Relaxed structures: Ba2AgCuTe2F2

Hydrostatic pressure was applied to Ba2AgCuTe2F2. The atoms and the lattice relaxed at each pressure.

Ba2AgCuTe2F2 (P-4m2), relaxed in LDA (GPAW):
{"group": "P-4m2", "cell": {"a": 4.401, "c": 9.178}, "sites": [["Ag", "1a", 0, 0, 0], ["Ba", "2g", 0, 0.5, 0.3461], ["Cu", "1b", 0.5, 0.5, 0], ["F", "1c", 0.5, 0.5, 0.5], ["F", "1d", 0, 0, 0.5], ["Te", "2g", 0, 0.5, 0.8257]]}

Ba2AgCuTe2F2 (P-4m2), relaxed in r2SCAN+D3(BJ)-ATM (our DFT code):
{"group": "P-4m2", "cell": {"a": 4.481, "c": 9.457}, "sites": [["Ag", "1a", 0, 0, 0], ["Ba", "2g", 0, 0.5, 0.3486], ["Cu", "1b", 0.5, 0.5, 0], ["F", "1c", 0.5, 0.5, 0.5], ["F", "1d", 0, 0, 0.5], ["Te", "2g", 0, 0.5, 0.8252]]}

Ba2AgCuTe2F2 (P-4m2), at 1 GPa, relaxed in r2SCAN (our DFT code):
{"group": "P-4m2", "cell": {"a": 4.481, "c": 9.413}, "sites": [["Ag", "1a", 0, 0, 0], ["Ba", "2g", 0, 0.5, 0.3485], ["Cu", "1b", 0.5, 0.5, 0], ["F", "1c", 0.5, 0.5, 0.5], ["F", "1d", 0, 0, 0.5], ["Te", "2g", 0, 0.5, 0.8247]]}

Ba2AgCuTe2F2 (P-4m2), at 1 GPa, relaxed in PBEsol (our DFT code):
{"group": "P-4m2", "cell": {"a": 4.422, "c": 9.226}, "sites": [["Ag", "1a", 0, 0, 0], ["Ba", "2g", 0, 0.5, 0.3461], ["Cu", "1b", 0.5, 0.5, 0], ["F", "1c", 0.5, 0.5, 0.5], ["F", "1d", 0, 0, 0.5], ["Te", "2g", 0, 0.5, 0.8239]]}

Ba2AgCuTe2F2 (P-4m2), at 1 GPa, relaxed in LDA (GPAW):
{"group": "P-4m2", "cell": {"a": 4.389, "c": 9.064}, "sites": [["Ag", "1a", 0, 0, 0], ["Ba", "2g", 0, 0.5, 0.3454], ["Cu", "1b", 0.5, 0.5, 0], ["F", "1c", 0.5, 0.5, 0.5], ["F", "1d", 0, 0, 0.5], ["Te", "2g", 0, 0.5, 0.8243]]}

Ba2AgCuTe2F2 (P-4m2), at 2 GPa, relaxed in r2SCAN (our DFT code):
{"group": "P-4m2", "cell": {"a": 4.467, "c": 9.299}, "sites": [["Ag", "1a", 0, 0, 0], ["Ba", "2g", 0, 0.5, 0.3478], ["Cu", "1b", 0.5, 0.5, 0], ["F", "1c", 0.5, 0.5, 0.5], ["F", "1d", 0, 0, 0.5], ["Te", "2g", 0, 0.5, 0.8235]]}

Ba2AgCuTe2F2 (P-4m2), at 2 GPa, relaxed in PBEsol (our DFT code):
{"group": "P-4m2", "cell": {"a": 4.409, "c": 9.115}, "sites": [["Ag", "1a", 0, 0, 0], ["Ba", "2g", 0, 0.5, 0.3455], ["Cu", "1b", 0.5, 0.5, 0], ["F", "1c", 0.5, 0.5, 0.5], ["F", "1d", 0, 0, 0.5], ["Te", "2g", 0, 0.5, 0.8226]]}

Ba2AgCuTe2F2 (P-4m2), at 2 GPa, relaxed in LDA (GPAW):
{"group": "P-4m2", "cell": {"a": 4.379, "c": 8.959}, "sites": [["Ag", "1a", 0, 0, 0], ["Ba", "2g", 0, 0.5, 0.3448], ["Cu", "1b", 0.5, 0.5, 0], ["F", "1c", 0.5, 0.5, 0.5], ["F", "1d", 0, 0, 0.5], ["Te", "2g", 0, 0.5, 0.823]]}

Ba2AgCuTe2F2 (P-4m2), at 3 GPa, relaxed in r2SCAN (our DFT code):
{"group": "P-4m2", "cell": {"a": 4.454, "c": 9.191}, "sites": [["Ag", "1a", 0, 0, 0], ["Ba", "2g", 0, 0.5, 0.3472], ["Cu", "1b", 0.5, 0.5, 0], ["F", "1c", 0.5, 0.5, 0.5], ["F", "1d", 0, 0, 0.5], ["Te", "2g", 0, 0.5, 0.8223]]}

Ba2AgCuTe2F2 (P-4m2), at 3 GPa, relaxed in PBEsol (our DFT code):
{"group": "P-4m2", "cell": {"a": 4.398, "c": 9.008}, "sites": [["Ag", "1a", 0, 0, 0], ["Ba", "2g", 0, 0.5, 0.3449], ["Cu", "1b", 0.5, 0.5, 0], ["F", "1c", 0.5, 0.5, 0.5], ["F", "1d", 0, 0, 0.5], ["Te", "2g", 0, 0.5, 0.8213]]}

Ba2AgCuTe2F2 (P-4m2), at 3 GPa, relaxed in LDA (GPAW):
{"group": "P-4m2", "cell": {"a": 4.371, "c": 8.857}, "sites": [["Ag", "1a", 0, 0, 0], ["Ba", "2g", 0, 0.5, 0.3442], ["Cu", "1b", 0.5, 0.5, 0], ["F", "1c", 0.5, 0.5, 0.5], ["F", "1d", 0, 0, 0.5], ["Te", "2g", 0, 0.5, 0.8218]]}

Ba2AgCuTe2F2 (P-4m2), at 4 GPa, relaxed in r2SCAN (our DFT code):
{"group": "P-4m2", "cell": {"a": 4.442, "c": 9.088}, "sites": [["Ag", "1a", 0, 0, 0], ["Ba", "2g", 0, 0.5, 0.3466], ["Cu", "1b", 0.5, 0.5, 0], ["F", "1c", 0.5, 0.5, 0.5], ["F", "1d", 0, 0, 0.5], ["Te", "2g", 0, 0.5, 0.8212]]}

Ba2AgCuTe2F2 (P-4m2), at 4 GPa, relaxed in PBEsol (our DFT code):
{"group": "P-4m2", "cell": {"a": 4.389, "c": 8.907}, "sites": [["Ag", "1a", 0, 0, 0], ["Ba", "2g", 0, 0.5, 0.3443], ["Cu", "1b", 0.5, 0.5, 0], ["F", "1c", 0.5, 0.5, 0.5], ["F", "1d", 0, 0, 0.5], ["Te", "2g", 0, 0.5, 0.8201]]}

Ba2AgCuTe2F2 (P-4m2), at 4 GPa, relaxed in LDA (GPAW):
{"group": "P-4m2", "cell": {"a": 4.364, "c": 8.76}, "sites": [["Ag", "1a", 0, 0, 0], ["Ba", "2g", 0, 0.5, 0.3436], ["Cu", "1b", 0.5, 0.5, 0], ["F", "1c", 0.5, 0.5, 0.5], ["F", "1d", 0, 0, 0.5], ["Te", "2g", 0, 0.5, 0.8206]]}

Ba2AgCuTe2F2 (P-4m2), at 4 GPa, relaxed in r2SCAN+D3(BJ)-ATM (our DFT code):
{"group": "P-4m2", "cell": {"a": 4.43, "c": 9.016}, "sites": [["Ag", "1a", 0, 0, 0], ["Ba", "2g", 0, 0.5, 0.3461], ["Cu", "1b", 0.5, 0.5, 0], ["F", "1c", 0.5, 0.5, 0.5], ["F", "1d", 0, 0, 0.5], ["Te", "2g", 0, 0.5, 0.8205]]}
